Relaxed structures: SrSnF6

One point defect at a time was put into SrSnF6: F vacancy; Li interstitial. The perfect cell has 24 atoms. Its lattice was held, and the atoms relaxed.

SrSnF6 (P312), relaxed in SG4 (VASP):
{"group": "P312", "cell": {"a": 5.561, "c": 5.292}, "sites": [["F", "6l", 0.0527, 0.3706, 0.2783], ["Sn", "1d", "1/3", "2/3", 0.5], ["Sr", "1a", 0, 0, 0]]}

SrSnF6 (P312), relaxed in vdW-DF2 (SIESTA):
{"group": "P312", "cell": {"a": 5.261, "c": 5.515}, "sites": [["F", "6l", 0.3652, 0.0114, 0.721], ["Sn", "1f", "2/3", "1/3", 0.5], ["Sr", "1a", 0, 0, 0]]}

A neutral F vacancy in SrSnF6 (P312), 24-atom cell, spin-polarized, relaxed in r2SCAN (our DFT code):
23
Lattice="2.7266 -4.7226 5.3174 2.7266 4.7226 5.3174 -5.4532 0 5.3174" pbc="T T T"
F -1.908 -0.219 3.787
F 0.834 1.807 3.846
F 1.172 -1.59 3.955
Sr 2.714 -4.683 5.32
Sr -0.001 0.009 5.295
F 2.023 -2.96 6.838
F -1.072 -1.542 6.775
F -3.621 -0.309 6.793
F 1.9 -0.194 6.844
F -0.81 1.784 6.773
F 1.524 3.204 6.777
Sn -2.721 -1.709 7.965
Sn 2.762 -1.555 7.987
Sn -0.06 3.169 7.955
F -1.918 -0.233 9.049
F 1.168 -1.614 9.149
F 3.517 -0.146 9.148
F 0.683 1.748 9.121
F -1.624 3.189 9.159
F -1.781 -2.909 9.334
Sr -0.016 -0.103 10.485
F 1.786 -0.195 12.131
F -1.087 -1.418 12.168

A neutral F vacancy in SrSnF6 (P312), 24-atom cell, spin-polarized, relaxed in PBEsol (our DFT code):
23
Lattice="2.7557 -4.773 5.2695 2.7557 4.773 5.2695 -5.5114 0 5.2695" pbc="T T T"
F -1.914 -0.219 3.771
F 0.836 1.817 3.796
F 1.171 -1.527 3.918
Sr -0.008 0.028 5.253
F 2.082 -2.982 6.722
F -1.112 -1.536 6.664
F -3.67 -0.254 6.711
F -0.786 1.792 6.735
F 1.55 3.233 6.729
F 1.869 -0.205 6.806
Sn -2.764 -1.676 7.883
Sn 2.788 -1.575 7.902
Sn -0.042 3.199 7.909
F -1.874 -0.277 9.015
F 1.183 -1.675 9.069
F 3.524 -0.18 9.106
F 0.693 1.778 9.094
F -1.621 3.225 9.105
F -1.902 -3.038 9.169
Sr 0.056 -0.122 10.38
Sr 5.484 0.01 10.54
F -1.113 -1.355 12.04
F 1.826 -0.227 12.015

A neutral Li interstitial in SrSnF6 (P312), 24-atom cell, relaxed in r2SCAN (our DFT code):
{"group": "R32", "cell": {"a": 9.445, "c": 15.952}, "sites": [["F", "18f", 0.0886, 0.2392, 0.7511], ["F", "18f", 0.0887, 0.2102, 0.4304], ["F", "18f", 0.0896, 0.539, 0.7655], ["Li", "3b", 0, 0, 0.5], ["Sn", "9e", 0, 0.3319, 0.5], ["Sr", "9d", 0, 0.6588, 0]]}

A neutral Li interstitial in SrSnF6 (P312), 24-atom cell, relaxed in PBEsol (our DFT code):
{"group": "R32", "cell": {"a": 9.546, "c": 15.808}, "sites": [["F", "18f", 0.0876, 0.5369, 0.764], ["F", "18f", 0.0911, 0.2124, 0.4296], ["F", "18f", 0.0912, 0.5171, 0.4183], ["Li", "3b", 0, 0, 0.5], ["Sn", "9e", 0, 0.3313, 0.5], ["Sr", "9d", 0, 0.6608, 0]]}

A neutral Li interstitial in SrSnF6 (P312), 24-atom cell, relaxed in SG4 (VASP):
{"group": "R32", "cell": {"a": 9.632, "c": 15.876}, "sites": [["F", "18f", 0.0855, 0.5371, 0.265], ["F", "18f", 0.0879, 0.5143, 0.9178], ["F", "18f", 0.0906, 0.2123, 0.9293], ["Li", "3a", 0, 0, 0], ["Sn", "9d", 0, 0.3302, 0], ["Sr", "9e", 0, 0.6609, 0.5]]}

A neutral Li interstitial in SrSnF6 (P312), 24-atom cell, relaxed in vdW-DF2 (SIESTA):
{"group": "R32", "cell": {"a": 9.112, "c": 16.546}, "sites": [["F", "18f", 0.074, 0.2127, 0.2448], ["F", "18f", 0.0866, 0.2064, 0.9305], ["F", "18f", 0.1101, 0.8897, 0.5991], ["Li", "3a", 0, 0, 0], ["Sn", "9d", 0, 0.3447, 0], ["Sr", "9e", 0, 0.6552, 0.5]]}
